Relaxed structures: CuNi5Se8

The amount of Sn in CuNi5Se8 was varied, by putting it in place of one Ni atom (4-fold site) in cells of 56 and 14 atoms. In each cell the atoms and the lattice relaxed.

CuNi5Se8 (F-43m), relaxed in PBEsol (our DFT code):
{"group": "F-43m", "cell": {"a": 9.896}, "sites": [["Cu", "4a", 0, 0, 0], ["Ni", "4c", 0.25, 0.25, 0.25], ["Ni", "16e", 0.1248, 0.1248, 0.6248], ["Se", "16e", 0.116, 0.116, 0.384], ["Se", "16e", 0.136, 0.136, 0.864]]}

CuNi5Se8 (F-43m), relaxed in LDA (Quantum ESPRESSO):
{"group": "F-43m", "cell": {"a": 9.805}, "sites": [["Cu", "4a", 0, 0, 0], ["Ni", "4c", 0.25, 0.25, 0.25], ["Ni", "16e", 0.1248, 0.1248, 0.6248], ["Se", "16e", 0.1162, 0.1162, 0.3838], ["Se", "16e", 0.1358, 0.1358, 0.8642]]}

CuNi5Se8 (F-43m), relaxed in BEEF-vdW (VASP):
{"group": "F-43m", "cell": {"a": 10.165}, "sites": [["Cu", "4a", 0, 0, 0], ["Ni", "4c", 0.25, 0.25, 0.25], ["Ni", "16e", 0.1249, 0.1249, 0.6249], ["Se", "16e", 0.1157, 0.1157, 0.3843], ["Se", "16e", 0.1365, 0.1365, 0.8635]]}

CuNi5Se8 (F-43m), relaxed in r2SCAN+rVV10 (our DFT code):
{"group": "F-43m", "cell": {"a": 9.946}, "sites": [["Cu", "4a", 0, 0, 0], ["Ni", "4c", 0.25, 0.25, 0.25], ["Ni", "16e", 0.1249, 0.1249, 0.6249], ["Se", "16e", 0.1164, 0.1164, 0.3836], ["Se", "16e", 0.1355, 0.1355, 0.8645]]}

CuNi5Se8 (F-43m), relaxed in HSE12s (our DFT code):
{"group": "F-43m", "cell": {"a": 9.946}, "sites": [["Cu", "4a", 0, 0, 0], ["Ni", "4c", 0.25, 0.25, 0.25], ["Ni", "16e", 0.1247, 0.1247, 0.6247], ["Se", "16e", 0.1153, 0.1153, 0.3847], ["Se", "16e", 0.1372, 0.1372, 0.8628]]}

CuNi5Se8 (F-43m), relaxed in HSE06 (our DFT code):
{"group": "F-43m", "cell": {"a": 9.96}, "sites": [["Cu", "4a", 0, 0, 0], ["Ni", "4c", 0.25, 0.25, 0.25], ["Ni", "16e", 0.1247, 0.1247, 0.6247], ["Se", "16e", 0.1154, 0.1154, 0.3846], ["Se", "16e", 0.137, 0.137, 0.863]]}

Sn substituting for Ni (4-fold site) in CuNi5Se8 (F-43m), 5% Sn, relaxed in r2SCAN (our DFT code):
{"group": "P-43m", "cell": {"a": 10.081}, "sites": [["Cu", "4e", 0.2499, 0.2499, 0.2499], ["Ni", "3d", 0, 0, 0.5], ["Ni", "4e", 0.1239, 0.1239, 0.8761], ["Ni", "12i", 0.1176, 0.3723, 0.6277], ["Se", "4e", 0.114, 0.114, 0.114], ["Se", "4e", 0.35, 0.35, 0.65], ["Se", "12i", 0.1162, 0.3867, 0.3867], ["Se", "12i", 0.1301, 0.1301, 0.6358], ["Sn", "1b", 0.5, 0.5, 0.5]]}

Sn substituting for Ni (4-fold site) in CuNi5Se8 (F-43m), 5% Sn, relaxed in PBEsol (our DFT code):
{"group": "P-43m", "cell": {"a": 9.987}, "sites": [["Cu", "4e", 0.2503, 0.2503, 0.2503], ["Ni", "3d", 0, 0, 0.5], ["Ni", "4e", 0.1239, 0.1239, 0.8761], ["Ni", "12i", 0.1168, 0.3719, 0.6281], ["Se", "4e", 0.1141, 0.1141, 0.1141], ["Se", "4e", 0.3482, 0.3482, 0.6518], ["Se", "12i", 0.1167, 0.3876, 0.3876], ["Se", "12i", 0.1301, 0.1301, 0.6362], ["Sn", "1b", 0.5, 0.5, 0.5]]}

Sn substituting for Ni (4-fold site) in CuNi5Se8 (F-43m), 5% Sn, relaxed in BEEF-vdW (VASP):
{"group": "P-43m", "cell": {"a": 10.256}, "sites": [["Cu", "4e", 0.25, 0.25, 0.25], ["Ni", "3d", 0, 0, 0.5], ["Ni", "4e", 0.1238, 0.1238, 0.8762], ["Ni", "12i", 0.117, 0.372, 0.628], ["Se", "4e", 0.1134, 0.1134, 0.1134], ["Se", "4e", 0.3485, 0.3485, 0.6515], ["Se", "12i", 0.1159, 0.3877, 0.3877], ["Se", "12i", 0.1304, 0.1304, 0.6365], ["Sn", "1b", 0.5, 0.5, 0.5]]}

Sn substituting for Ni (4-fold site) in CuNi5Se8 (F-43m), 5% Sn, relaxed in r2SCAN+rVV10 (our DFT code):
{"group": "P-43m", "cell": {"a": 10.035}, "sites": [["Cu", "4e", 0.2499, 0.2499, 0.2499], ["Ni", "3d", 0, 0, 0.5], ["Ni", "4e", 0.124, 0.124, 0.876], ["Ni", "12i", 0.1176, 0.3724, 0.6276], ["Se", "4e", 0.1143, 0.1143, 0.1143], ["Se", "4e", 0.3503, 0.3503, 0.6497], ["Se", "12i", 0.1166, 0.3865, 0.3865], ["Se", "12i", 0.1301, 0.1301, 0.6356], ["Sn", "1b", 0.5, 0.5, 0.5]]}

Sn substituting for Ni (4-fold site) in CuNi5Se8 (F-43m), 5% Sn, relaxed in HSE12s (our DFT code):
{"group": "P-43m", "cell": {"a": 10.052}, "sites": [["Cu", "4e", 0.2496, 0.2496, 0.2496], ["Ni", "3d", 0, 0, 0.5], ["Ni", "4e", 0.1229, 0.1229, 0.8771], ["Ni", "12i", 0.1169, 0.3709, 0.6291], ["Se", "4e", 0.112, 0.112, 0.112], ["Se", "4e", 0.3476, 0.3476, 0.6524], ["Se", "12i", 0.1143, 0.388, 0.388], ["Se", "12i", 0.1296, 0.1296, 0.6383], ["Sn", "1b", 0.5, 0.5, 0.5]]}

Sn substituting for Ni (4-fold site) in CuNi5Se8 (F-43m), 5% Sn, relaxed in HSE06 (our DFT code):
{"group": "P-43m", "cell": {"a": 10.058}, "sites": [["Cu", "4e", 0.2499, 0.2499, 0.2499], ["Ni", "3d", 0, 0, 0.5], ["Ni", "4e", 0.1239, 0.1239, 0.8761], ["Ni", "12i", 0.1176, 0.3719, 0.6281], ["Se", "4e", 0.1125, 0.1125, 0.1125], ["Se", "4e", 0.3488, 0.3488, 0.6512], ["Se", "12i", 0.1151, 0.3881, 0.3881], ["Se", "12i", 0.1307, 0.1307, 0.637], ["Sn", "1b", 0.5, 0.5, 0.5]]}

Sn substituting for Ni (4-fold site) in CuNi5Se8 (F-43m), 20% Sn, relaxed in r2SCAN (our DFT code):
{"group": "F-43m", "cell": {"a": 10.343}, "sites": [["Cu", "4a", 0, 0, 0], ["Ni", "16e", 0.1294, 0.1294, 0.6294], ["Se", "16e", 0.106, 0.106, 0.394], ["Se", "16e", 0.1362, 0.1362, 0.8638], ["Sn", "4c", 0.25, 0.25, 0.25]]}

Sn substituting for Ni (4-fold site) in CuNi5Se8 (F-43m), 20% Sn, relaxed in PBEsol (our DFT code):
{"group": "F-43m", "cell": {"a": 10.251}, "sites": [["Cu", "4a", 0, 0, 0], ["Ni", "16e", 0.1289, 0.1289, 0.6289], ["Se", "16e", 0.1047, 0.1047, 0.3953], ["Se", "16e", 0.1368, 0.1368, 0.8632], ["Sn", "4c", 0.25, 0.25, 0.25]]}

Sn substituting for Ni (4-fold site) in CuNi5Se8 (F-43m), 20% Sn, relaxed in LDA (Quantum ESPRESSO):
{"group": "F-43m", "cell": {"a": 10.155}, "sites": [["Cu", "4a", 0, 0, 0], ["Ni", "16e", 0.1287, 0.1287, 0.6287], ["Se", "16e", 0.1048, 0.1048, 0.3952], ["Se", "16e", 0.1365, 0.1365, 0.8635], ["Sn", "4c", 0.25, 0.25, 0.25]]}

Sn substituting for Ni (4-fold site) in CuNi5Se8 (F-43m), 20% Sn, relaxed in BEEF-vdW (VASP):
{"group": "F-43m", "cell": {"a": 10.52}, "sites": [["Cu", "4a", 0, 0, 0], ["Ni", "16e", 0.1293, 0.1293, 0.6293], ["Se", "16e", 0.1053, 0.1053, 0.3947], ["Se", "16e", 0.1371, 0.1371, 0.8629], ["Sn", "4c", 0.25, 0.25, 0.25]]}

Sn substituting for Ni (4-fold site) in CuNi5Se8 (F-43m), 20% Sn, relaxed in r2SCAN+rVV10 (our DFT code):
{"group": "F-43m", "cell": {"a": 10.296}, "sites": [["Cu", "4a", 0, 0, 0], ["Ni", "16e", 0.1293, 0.1293, 0.6293], ["Se", "16e", 0.1061, 0.1061, 0.3939], ["Se", "16e", 0.1359, 0.1359, 0.8641], ["Sn", "4c", 0.25, 0.25, 0.25]]}

Sn substituting for Ni (4-fold site) in CuNi5Se8 (F-43m), 20% Sn, relaxed in HSE12s (our DFT code):
{"group": "F-43m", "cell": {"a": 10.325}, "sites": [["Cu", "4a", 0, 0, 0], ["Ni", "16e", 0.1303, 0.1303, 0.6303], ["Se", "16e", 0.1054, 0.1054, 0.3946], ["Se", "16e", 0.1377, 0.1377, 0.8623], ["Sn", "4c", 0.25, 0.25, 0.25]]}

Sn substituting for Ni (4-fold site) in CuNi5Se8 (F-43m), 20% Sn, relaxed in HSE06 (our DFT code):
{"group": "F-43m", "cell": {"a": 10.332}, "sites": [["Cu", "4a", 0, 0, 0], ["Ni", "16e", 0.1301, 0.1301, 0.6301], ["Se", "16e", 0.1052, 0.1052, 0.3948], ["Se", "16e", 0.1374, 0.1374, 0.8626], ["Sn", "4c", 0.25, 0.25, 0.25]]}
